RuMn3N (C2)

This crystal was modelled from RuFe3N (C2; itself made from Fe4N by substitution) by replacing Fe by Mn.

We optimised the atoms and lattice with plane-wave PBE, keeping the symmetry. We then ran r2SCAN+rVV10 on the result. For comparison we relaxed it with the machine-learned potential PET-OMat-S.

Computing times, on virtual CPUs of a shared Intel Xeon (Granite Rapids) server
Method | k-points | One run
PBE | 6×6×8 | 82 s on 12 CPUs
r2SCAN+rVV10 | 6×6×8 | 4.9 min on 4 CPUs
PET-OMat-S | n/a | under 1 s on 1 CPU
One run is the wall time to compute the 10-atom cell from scratch, at fixed geometry with those k-points, plus any analysis of its bands, orbitals and charges, which differs between methods.

A machine-learned potential finds that this structure, once disturbed, distorts and gains at least 87 meV per atom. The density of states is a broadened average over interpolated bands, and can be 20% or more from the value at the Fermi level itself. The formation energy's elemental references include antiferromagnetic fcc Mn. Bulk RuMn3N was computed with parallel spins. At its relaxed geometry under PBE, the lower of two antiparallel starts ends about 65 meV per magnetic atom lower, so the moment, gap and stability given are not the ground state's.

data_RuMn3N
_symmetry_space_group_name_H-M 'C2'
_symmetry_Int_Tables_number 5
_cell_length_a 7.062
_cell_length_b 7.552
_cell_length_c 4.292
_cell_angle_alpha 90
_cell_angle_beta 92.58
_cell_angle_gamma 90
loop_
_atom_site_label
_atom_site_fract_x
_atom_site_fract_y
_atom_site_fract_z
N1 0 0.0091 0
N2 0 0.4248 0
Mn1 0.2031 0.3936 0.7429
Mn2 0.4232 0.3475 0.2701
Mn3 0.1242 0.5944 0.2589
Ru1 0.1254 0.1977 0.2664

At 0 K, PET-OMat-S finds it unstable, with imaginary vibration at the zone centre (down to 129i cm⁻¹). In PBE it is unstable against its elements.

Property | Method and value
Formation energy (eV/atom) | PET-OMat-S gives 0.069
Spin moment per atom (μB) | r2SCAN+rVV10 gives 1.38
Volume per atom (Å³) | PET-OMat-S gives 11.35
Density of states at E_F (states/eV per atom) | r2SCAN+rVV10 gives 0.81

The hybrid HSE06 in a DFT program has no result, as its electronic state failed the program's own checks.